Relaxed structures: LaYAl2O6

In LaYAl2O6, every Al atom was replaced by Sc, Ti or Ga. Each began in the structure of LaYAl2O6, and the atoms and the lattice relaxed within its symmetry.

LaYTi2O6 (I-42m), unstable to distortion according to a learned potential, relaxed in PBEsol (VASP):
{"group": "I-42m", "cell": {"a": 5.406, "c": 7.907}, "sites": [["La", "2a", 0, 0, 0], ["O", "4c", 0, 0.5, 0], ["O", "8i", 0.1844, 0.1844, 0.2643], ["Ti", "4d", 0, 0.5, 0.25], ["Y", "2b", 0, 0, 0.5]]}

LaYSc2O6 (I-42m), held on the lattice of LaYAl2O6, relaxed in PBEsol (VASP):
{"group": "I-42m", "cell": {"a": 5.257, "c": 7.538}, "sites": [["La", "2a", 0, 0, 0], ["O", "4c", 0, 0.5, 0], ["O", "8i", 0.1697, 0.1697, 0.2644], ["Sc", "4d", 0, 0.5, 0.25], ["Y", "2b", 0, 0, 0.5]]}
